Relaxed structures: CdPb

In CdPb, every Cd atom was replaced by Li, Mg, Zn or Hg. Each began in the structure of CdPb, and the atoms and the lattice relaxed within its symmetry.

LiPb (P-6m2), relaxed in PBEsol (GPAW):
{"group": "P-6m2", "cell": {"a": 3.394, "c": 4.598}, "sites": [["Li", "1a", 0, 0, 0], ["Pb", "1d", "1/3", "2/3", 0.5]]}

MgPb (P-6m2), unstable to distortion according to a learned potential, relaxed in PBEsol (GPAW):
{"group": "P-6m2", "cell": {"a": 3.414, "c": 5.12}, "sites": [["Mg", "1a", 0, 0, 0], ["Pb", "1d", "1/3", "2/3", 0.5]]}

ZnPb (P-6m2), unstable to distortion according to a learned potential, relaxed in PBEsol (GPAW):
{"group": "P-6m2", "cell": {"a": 3.547, "c": 4.334}, "sites": [["Pb", "1d", "1/3", "2/3", 0.5], ["Zn", "1a", 0, 0, 0]]}

HgPb (P-6m2), unstable to distortion according to a learned potential, relaxed in PBEsol (GPAW) (doubtful):
{"group": "P-6m2", "cell": {"a": 3.423, "c": 5.267}, "sites": [["Hg", "1a", 0, 0, 0], ["Pb", "1d", "1/3", "2/3", 0.5]]}

ZnPb (P-6m2), held on the lattice of CdPb, relaxed in PBEsol (GPAW):
{"group": "P-6m2", "cell": {"a": 3.38, "c": 5.277}, "sites": [["Pb", "1d", "1/3", "2/3", 0.5], ["Zn", "1a", 0, 0, 0]]}
